Relaxed structures: Pt

Biaxial strain was applied to pure Pt in the (110) plane. Positive strain is tensile. The atoms and the rest of the lattice relaxed, so that the only stress is the imposed one.

Pt (Fm-3m), relaxed in SOGGA (VASP):
{"group": "Fm-3m", "cell": {"a": 3.901}, "sites": [["Pt", "4a", 0, 0, 0]]}

Pt (Fm-3m), -0.5% biaxial strain in the (110) plane, relaxed in r2SCAN (our DFT code):
{"group": "Immm", "cell": {"a": 2.772, "b": 2.806, "c": 3.92}, "sites": [["Pt", "2a", 0, 0, 0]]}

Pt (Fm-3m), -0.5% biaxial strain in the (110) plane, relaxed in PBEsol (our DFT code):
{"group": "Immm", "cell": {"a": 2.756, "b": 2.789, "c": 3.898}, "sites": [["Pt", "2a", 0, 0, 0]]}

Pt (Fm-3m), -0.5% biaxial strain in the (110) plane, relaxed in SOGGA (VASP):
{"group": "Immm", "cell": {"a": 2.744, "b": 2.776, "c": 3.881}, "sites": [["Pt", "2a", 0, 0, 0]]}

Pt (Fm-3m), -0.5% biaxial strain in the (110) plane, relaxed in WC (Quantum ESPRESSO):
{"group": "Immm", "cell": {"a": 2.764, "b": 2.795, "c": 3.908}, "sites": [["Pt", "2a", 0, 0, 0]]}

Pt (Fm-3m), -0.5% biaxial strain in the (110) plane, relaxed in r2SCAN+SOC (our DFT code):
{"group": "Immm", "cell": {"a": 2.773, "b": 2.808, "c": 3.922}, "sites": [["Pt", "2a", 0, 0, 0]]}

Pt (Fm-3m), -0.5% biaxial strain in the (110) plane, relaxed in HSE06 (our DFT code):
{"group": "Immm", "cell": {"a": 2.763, "b": 2.802, "c": 3.907}, "sites": [["Pt", "2a", 0, 0, 0]]}

Pt (Fm-3m), +0.5% biaxial strain in the (110) plane, relaxed in r2SCAN (our DFT code):
{"group": "Immm", "cell": {"a": 2.768, "b": 2.8, "c": 3.959}, "sites": [["Pt", "2a", 0, 0, 0]]}

Pt (Fm-3m), +0.5% biaxial strain in the (110) plane, relaxed in PBEsol (our DFT code):
{"group": "Immm", "cell": {"a": 2.754, "b": 2.784, "c": 3.937}, "sites": [["Pt", "2a", 0, 0, 0]]}

Pt (Fm-3m), +0.5% biaxial strain in the (110) plane, relaxed in SOGGA (VASP):
{"group": "Immm", "cell": {"a": 2.742, "b": 2.772, "c": 3.92}, "sites": [["Pt", "2a", 0, 0, 0]]}

Pt (Fm-3m), +0.5% biaxial strain in the (110) plane, relaxed in WC (Quantum ESPRESSO):
{"group": "Immm", "cell": {"a": 2.762, "b": 2.791, "c": 3.948}, "sites": [["Pt", "2a", 0, 0, 0]]}

Pt (Fm-3m), +0.5% biaxial strain in the (110) plane, relaxed in r2SCAN+SOC (our DFT code):
{"group": "Immm", "cell": {"a": 2.77, "b": 2.801, "c": 3.962}, "sites": [["Pt", "2a", 0, 0, 0]]}

Pt (Fm-3m), +0.5% biaxial strain in the (110) plane, relaxed in HSE06 (our DFT code):
{"group": "Immm", "cell": {"a": 2.753, "b": 2.791, "c": 3.947}, "sites": [["Pt", "2a", 0, 0, 0]]}

Pt (Fm-3m), +1% biaxial strain in the (110) plane, relaxed in r2SCAN (our DFT code):
{"group": "Immm", "cell": {"a": 2.753, "b": 2.814, "c": 3.979}, "sites": [["Pt", "2a", 0, 0, 0]]}

Pt (Fm-3m), +1% biaxial strain in the (110) plane, relaxed in PBEsol (our DFT code):
{"group": "Immm", "cell": {"a": 2.74, "b": 2.798, "c": 3.957}, "sites": [["Pt", "2a", 0, 0, 0]]}

Pt (Fm-3m), +1% biaxial strain in the (110) plane, relaxed in SOGGA (VASP):
{"group": "Immm", "cell": {"a": 2.729, "b": 2.786, "c": 3.94}, "sites": [["Pt", "2a", 0, 0, 0]]}

Pt (Fm-3m), +1% biaxial strain in the (110) plane, relaxed in WC (Quantum ESPRESSO):
{"group": "Immm", "cell": {"a": 2.748, "b": 2.805, "c": 3.967}, "sites": [["Pt", "2a", 0, 0, 0]]}

Pt (Fm-3m), +1% biaxial strain in the (110) plane, relaxed in r2SCAN+SOC (our DFT code):
{"group": "Immm", "cell": {"a": 2.754, "b": 2.815, "c": 3.981}, "sites": [["Pt", "2a", 0, 0, 0]]}

Pt (Fm-3m), +1% biaxial strain in the (110) plane, relaxed in HSE06 (our DFT code):
{"group": "Immm", "cell": {"a": 2.736, "b": 2.805, "c": 3.966}, "sites": [["Pt", "2a", 0, 0, 0]]}

Pt (Fm-3m), +1% biaxial strain in the (110) plane, other dimensions held, relaxed in r2SCAN (our DFT code):
{"group": "Immm", "cell": {"a": 2.786, "b": 2.814, "c": 3.979}, "sites": [["Pt", "2a", 0, 0, 0]]}

Pt (Fm-3m), +1% biaxial strain in the (110) plane, other dimensions held, relaxed in PBEsol (our DFT code):
{"group": "Immm", "cell": {"a": 2.77, "b": 2.798, "c": 3.957}, "sites": [["Pt", "2a", 0, 0, 0]]}

Pt (Fm-3m), +1% biaxial strain in the (110) plane, other dimensions held, relaxed in SOGGA (VASP):
{"group": "Immm", "cell": {"a": 2.758, "b": 2.786, "c": 3.94}, "sites": [["Pt", "2a", 0, 0, 0]]}

Pt (Fm-3m), +1% biaxial strain in the (110) plane, other dimensions held, relaxed in WC (Quantum ESPRESSO):
{"group": "Immm", "cell": {"a": 2.778, "b": 2.805, "c": 3.967}, "sites": [["Pt", "2a", 0, 0, 0]]}

Pt (Fm-3m), +1% biaxial strain in the (110) plane, other dimensions held, relaxed in r2SCAN+SOC (our DFT code):
{"group": "Immm", "cell": {"a": 2.787, "b": 2.815, "c": 3.981}, "sites": [["Pt", "2a", 0, 0, 0]]}

Pt (Fm-3m), +1% biaxial strain in the (110) plane, other dimensions held, relaxed in HSE06 (our DFT code):
{"group": "Immm", "cell": {"a": 2.777, "b": 2.805, "c": 3.966}, "sites": [["Pt", "2a", 0, 0, 0]]}
